Relaxed structures: CBr3F3Ge

Hydrostatic pressure was applied to CBr3F3Ge. The atoms and the lattice relaxed at each pressure.

CBr3F3Ge (C2/m), relaxed in r2SCAN+rVV10 (our DFT code):
{"group": "C2/m", "cell": {"a": 12.216, "b": 9.377, "c": 6.608, "beta": 91.01}, "sites": [["Br", "4i", 0.1555, 0, 0.3358], ["Br", "8j", 0.1241, 0.2, 0.8223], ["C", "4i", 0.1452, 0.5, 0.2797], ["F", "4i", 0.1202, 0.5, 0.0802], ["F", "8j", 0.0994, 0.3843, 0.3614], ["Ge", "4i", 0.1911, 0, 0.6747]]}

CBr3F3Ge (C2/m), at 1 GPa, relaxed in HSE06+D3 (VASP):
{"group": "C2/m", "cell": {"a": 12.127, "b": 9.249, "c": 6.586, "beta": 90.77}, "sites": [["Br", "4i", 0.1571, 0, 0.3358], ["Br", "8j", 0.1241, 0.2016, 0.8211], ["C", "4i", 0.1437, 0.5, 0.2814], ["F", "4i", 0.118, 0.5, 0.0814], ["F", "8j", 0.0973, 0.3828, 0.3637], ["Ge", "4i", 0.1919, 0, 0.674]]}

CBr3F3Ge (C2/m), at 1 GPa, relaxed in rVV10 (our DFT code):
{"group": "C2/m", "cell": {"a": 12.013, "b": 8.972, "c": 6.506, "beta": 90.86}, "sites": [["Br", "4i", 0.1484, 0, 0.323], ["Br", "8j", 0.1228, 0.2121, 0.8301], ["C", "4i", 0.1424, 0.5, 0.291], ["F", "4i", 0.1125, 0.5, 0.0867], ["F", "8j", 0.0967, 0.3774, 0.3777], ["Ge", "4i", 0.1884, 0, 0.6716]]}

CBr3F3Ge (C2/m), at 1 GPa, relaxed in r2SCAN+D3(BJ) (our DFT code):
{"group": "C2/m", "cell": {"a": 11.982, "b": 9.067, "c": 6.513, "beta": 90.72}, "sites": [["Br", "4i", 0.1514, 0, 0.3321], ["Br", "8j", 0.1235, 0.2062, 0.8268], ["C", "4i", 0.1435, 0.5, 0.2871], ["F", "4i", 0.1154, 0.5, 0.0861], ["F", "8j", 0.0979, 0.3805, 0.372], ["Ge", "4i", 0.1897, 0, 0.674]]}

CBr3F3Ge (C2/m), at 1 GPa, relaxed in r2SCAN+rVV10 (our DFT code):
{"group": "C2/m", "cell": {"a": 11.917, "b": 8.966, "c": 6.496, "beta": 90.66}, "sites": [["Br", "4i", 0.1495, 0, 0.3313], ["Br", "8j", 0.1234, 0.2085, 0.8285], ["C", "4i", 0.1433, 0.5, 0.29], ["F", "4i", 0.1138, 0.5, 0.0888], ["F", "8j", 0.0978, 0.3791, 0.3761], ["Ge", "4i", 0.189, 0, 0.6738]]}

CBr3F3Ge (C2/m), at 2 GPa, relaxed in HSE06+D3 (VASP):
{"group": "C2/m", "cell": {"a": 11.891, "b": 9.038, "c": 6.414, "beta": 90.97}, "sites": [["Br", "4i", 0.1552, 0, 0.3244], ["Br", "8j", 0.1226, 0.206, 0.8221], ["C", "4i", 0.1426, 0.5, 0.2819], ["F", "4i", 0.1164, 0.5, 0.0764], ["F", "8j", 0.0952, 0.3801, 0.3657], ["Ge", "4i", 0.1904, 0, 0.671]]}

CBr3F3Ge (C2/m), at 2 GPa, relaxed in rVV10 (our DFT code):
{"group": "C2/m", "cell": {"a": 11.839, "b": 8.743, "c": 6.45, "beta": 90.84}, "sites": [["Br", "4i", 0.1456, 0, 0.3198], ["Br", "8j", 0.1223, 0.2168, 0.8334], ["C", "4i", 0.1421, 0.5, 0.2964], ["F", "4i", 0.1093, 0.5, 0.0915], ["F", "8j", 0.0966, 0.3742, 0.3853], ["Ge", "4i", 0.1867, 0, 0.6706]]}

CBr3F3Ge (C2/m), at 2 GPa, relaxed in r2SCAN+D3(BJ) (our DFT code):
{"group": "C2/m", "cell": {"a": 11.787, "b": 8.83, "c": 6.422, "beta": 90.68}, "sites": [["Br", "4i", 0.1486, 0, 0.3271], ["Br", "8j", 0.1228, 0.2112, 0.8296], ["C", "4i", 0.1427, 0.5, 0.2913], ["F", "4i", 0.1122, 0.5, 0.0883], ["F", "8j", 0.097, 0.3774, 0.3785], ["Ge", "4i", 0.1882, 0, 0.6728]]}

CBr3F3Ge (C2/m), at 2 GPa, relaxed in r2SCAN+rVV10 (our DFT code):
{"group": "C2/m", "cell": {"a": 11.736, "b": 8.742, "c": 6.418, "beta": 90.66}, "sites": [["Br", "4i", 0.1469, 0, 0.3272], ["Br", "8j", 0.1228, 0.2133, 0.8316], ["C", "4i", 0.1425, 0.5, 0.2942], ["F", "4i", 0.1105, 0.5, 0.0916], ["F", "8j", 0.0972, 0.376, 0.3825], ["Ge", "4i", 0.1876, 0, 0.673]]}

CBr3F3Ge (C2/m), at 3 GPa, relaxed in HSE06+D3 (VASP):
{"group": "C2/m", "cell": {"a": 11.736, "b": 8.806, "c": 6.356, "beta": 90.79}, "sites": [["Br", "4i", 0.1508, 0, 0.3221], ["Br", "8j", 0.1222, 0.2108, 0.8267], ["C", "4i", 0.1427, 0.5, 0.2886], ["F", "4i", 0.1135, 0.5, 0.0826], ["F", "8j", 0.0957, 0.377, 0.3751], ["Ge", "4i", 0.1883, 0, 0.6704]]}

CBr3F3Ge (C2/m), at 3 GPa, relaxed in rVV10 (our DFT code):
{"group": "C2/m", "cell": {"a": 11.7, "b": 8.563, "c": 6.416, "beta": 90.91}, "sites": [["Br", "4i", 0.1435, 0, 0.318], ["Br", "8j", 0.122, 0.2205, 0.8363], ["C", "4i", 0.142, 0.5, 0.3011], ["F", "4i", 0.1063, 0.5, 0.0964], ["F", "8j", 0.0971, 0.3716, 0.3919], ["Ge", "4i", 0.1851, 0, 0.6701]]}

CBr3F3Ge (C2/m), at 3 GPa, relaxed in r2SCAN+D3(BJ) (our DFT code):
{"group": "C2/m", "cell": {"a": 11.636, "b": 8.619, "c": 6.39, "beta": 90.66}, "sites": [["Br", "4i", 0.1452, 0, 0.3265], ["Br", "8j", 0.1225, 0.2157, 0.8336], ["C", "4i", 0.1423, 0.5, 0.2972], ["F", "4i", 0.1084, 0.5, 0.0948], ["F", "8j", 0.0973, 0.3744, 0.3868], ["Ge", "4i", 0.1865, 0, 0.673]]}

CBr3F3Ge (C2/m), at 3 GPa, relaxed in r2SCAN+rVV10 (our DFT code):
{"group": "C2/m", "cell": {"a": 11.593, "b": 8.551, "c": 6.385, "beta": 90.74}, "sites": [["Br", "4i", 0.1443, 0, 0.3258], ["Br", "8j", 0.1224, 0.2173, 0.8348], ["C", "4i", 0.1422, 0.5, 0.2992], ["F", "4i", 0.1068, 0.5, 0.097], ["F", "8j", 0.0975, 0.3733, 0.3896], ["Ge", "4i", 0.186, 0, 0.6729]]}

CBr3F3Ge (C2/m), at 4 GPa, relaxed in HSE06+D3 (VASP):
{"group": "C2/m", "cell": {"a": 11.607, "b": 8.6, "c": 6.34, "beta": 90.66}, "sites": [["Br", "4i", 0.1457, 0, 0.323], ["Br", "8j", 0.1221, 0.2152, 0.832], ["C", "4i", 0.1432, 0.5, 0.2966], ["F", "4i", 0.1103, 0.5, 0.0917], ["F", "8j", 0.0971, 0.3741, 0.3857], ["Ge", "4i", 0.186, 0, 0.6708]]}

CBr3F3Ge (C2/m), at 4 GPa, relaxed in rVV10 (our DFT code):
{"group": "C2/m", "cell": {"a": 11.58, "b": 8.414, "c": 6.394, "beta": 91.04}, "sites": [["Br", "4i", 0.1422, 0, 0.3165], ["Br", "8j", 0.1217, 0.2235, 0.8387], ["C", "4i", 0.142, 0.5, 0.305], ["F", "4i", 0.1035, 0.5, 0.1008], ["F", "8j", 0.0975, 0.3695, 0.3973], ["Ge", "4i", 0.1837, 0, 0.6697]]}

CBr3F3Ge (C2/m), at 4 GPa, relaxed in r2SCAN+D3(BJ) (our DFT code):
{"group": "C2/m", "cell": {"a": 11.516, "b": 8.469, "c": 6.352, "beta": 90.79}, "sites": [["Br", "4i", 0.1439, 0, 0.3241], ["Br", "8j", 0.1221, 0.2188, 0.8357], ["C", "4i", 0.1422, 0.5, 0.3007], ["F", "4i", 0.1056, 0.5, 0.0982], ["F", "8j", 0.0976, 0.3722, 0.392], ["Ge", "4i", 0.1852, 0, 0.6725]]}

CBr3F3Ge (C2/m), at 4 GPa, relaxed in r2SCAN+rVV10 (our DFT code):
{"group": "C2/m", "cell": {"a": 11.474, "b": 8.404, "c": 6.356, "beta": 90.85}, "sites": [["Br", "4i", 0.1428, 0, 0.3243], ["Br", "8j", 0.122, 0.2204, 0.8372], ["C", "4i", 0.142, 0.5, 0.3029], ["F", "4i", 0.1038, 0.5, 0.1011], ["F", "8j", 0.0979, 0.3711, 0.3951], ["Ge", "4i", 0.1847, 0, 0.6727]]}
